Relaxed structures: BaFe2PAs

Films of BaFe2PAs with (100) faces were cut to different thicknesses. Each has the bulk's composition, and bare surfaces. The in-plane lattice was held at the bulk's, and all atoms relaxed.

The (100) surface of BaFe2PAs (I4mm), 3.8 Å film, relaxed in PBEsol (VASP) (doubtful):
10
Lattice="12.267 0 0 0 3.8317 0 0 0 14.9158" pbc="T T F"
As 9.899 1.916 5.91
P 2.461 1.916 6.247
Fe 8.938 0 6.593
Fe 3.255 0 6.793
Ba 12.249 0 7.388
Ba 6.115 1.916 7.528
Fe 9.388 1.916 8.123
Fe 2.804 1.916 8.323
P 8.594 0 8.668
As 3.766 0 9.006

The (100) surface of BaFe2PAs (I4mm), 5.7 Å film, relaxed in PBEsol (VASP) (doubtful):
15
Lattice="12.267 0 0 0 3.8317 0 0 0 16.8317" pbc="T T F"
Ba 6.238 1.916 6.271
As 10.099 1.916 6.424
Fe 8.943 0 6.635
P 2.205 1.916 6.558
Fe 3.112 0 6.721
Ba 0.019 0 8.416
As 4.615 0 8.416
P 7.839 0 8.416
Fe 3.296 1.916 8.416
Fe 8.906 1.916 8.416
Fe 3.112 0 10.111
Fe 8.943 0 10.197
P 2.205 1.916 10.274
As 10.099 1.916 10.408
Ba 6.238 1.916 10.561

The (100) surface of BaFe2PAs (I4mm), 7.7 Å film, relaxed in PBEsol (VASP) (doubtful):
20
Lattice="12.267 0 0 0 3.8317 0 0 0 18.7475" pbc="T T F"
P 2.503 1.916 6.431
As 9.842 1.916 6.357
Ba 6.174 1.916 6.458
Fe 3.388 0 6.74
Fe 8.751 0 6.804
Ba 0.063 0 7.757
Fe 3.204 1.916 8.476
Fe 8.916 1.916 8.518
As 4.508 0 8.722
P 7.852 0 8.716
P 1.719 1.916 10.032
As 10.642 1.916 10.025
Fe 2.783 0 10.229
Fe 9.337 0 10.271
Ba 6.197 1.916 10.99
Fe 2.618 1.916 11.944
Fe 9.521 1.916 12.008
Ba 0.04 0 12.289
P 8.637 0 12.316
As 3.709 0 12.39
